Magnetic moments of Sr3CoNiO6 (R-3c)

The starting structure is that of Sr3CoZnO6 (R-3c), with Zn replaced by Ni.

VASP relaxed the atoms and the lattice in PBE+U, with PBE PAW potentials (O, Co, Ni_pv, Sr_sv), a 520 eV cutoff, Gaussian smearing of 0.05 eV, U = 3.32 eV on Co d, U = 6.2 eV on Ni d and 4×4×4 k-points along the computed cell's own vectors. r2SCAN was run once at that geometry, with no U, from the same starting spins. The spins are collinear and spin–orbit coupling is left out, so no moment has an orbital part. An atom's moment is the part within a sphere round it, so the atoms' moments needn't add up to the cell's. In a test, such moments on V to Ni lay typically 0.2 to 0.4 μB from measured ordered moments. In a test, a search of spin orders like the one below ended with antiparallel spins for three in four known antiferromagnets, and with parallel ones for seven in eight ferromagnets.

Computing times, on virtual CPUs of a shared server
Method | k-points | Work | Runs | Total CPU time
PBE+U (VASP) | 4×4×4 | 1 cell of 22 atoms, relaxed | 11 | 5.2 h
r2SCAN (VASP) | 4×4×4 | 1 cell of 22 atoms, fixed geometry | 1 | 78 min
A total includes any relaxation, mostly from another method's geometry, and further runs for band edges, spin states, other properties or references, whose cells and meshes can differ.

The PBE+U formation energy is against the pure elements, each relaxed by the same method but with no U on Co or Ni. It includes the fitted corrections of Wang et al. (2021) that the Materials Project uses: −0.687 eV for each O, −1.638 eV for each Co and −2.541 eV for each Ni. In a test on known compounds, such values lay typically 0.05 eV per atom from measured enthalpies, and over 0.18 in one case of ten. It doesn't show whether the crystal is stable against other compounds.

The crystal is trigonal, R-3c (No. 167, hexagonal axes), with a = 9.600 Å, c = 10.844 Å. These and the sites are of the conventional cell, and the computed one has 22 atoms.

Element | Site | Position | Spin moment in PBE+U (μB) | Spin moment in r2SCAN (μB)
O | 36f | 0.1696, 0.1449, 0.1083 | 0.01 | 0.11
Co | 6b | 0, 0, 0 | 1.10 | 0.57
Ni | 6a | 0, 0, 1/4 | 1.77 | 1.71
Sr | 18e | 0, 0.6343, 1/4 | 0.00 | 0.00

Property | Method and value
Net spin moment of the 22-atom cell | PBE+U gives 6.00 μB, r2SCAN gives 6.00 μB
Formation energy | PBE+U gives −2.302 eV/atom
Volume | PBE+U gives 13.11 Å³ per atom

In PBE+U the state given has parallel spins, and a gap at the computed k-points. Its spins started with sizes of 0.6 μB on Co and 1 μB on Ni. The crystal was first relaxed from a start with parallel spins, and two other patterns of signs were then tried at that geometry. The first state is the one given. The nearest other had antiparallel spins that don't cancel, with a net moment of 2.00 μB for this cell, and lay 8 meV per atom of Co or Ni above it. So small a difference leaves the true order open. The same was done from high starting moments on Co and Ni, which ended 100 meV per atom higher, with up to 3.2 μB on Co or Ni. The relaxation kept the symmetry of the atoms and their starting spins. Any distortions of under 0.02 Å were then averaged out. r2SCAN reached another spin state than PBE+U did.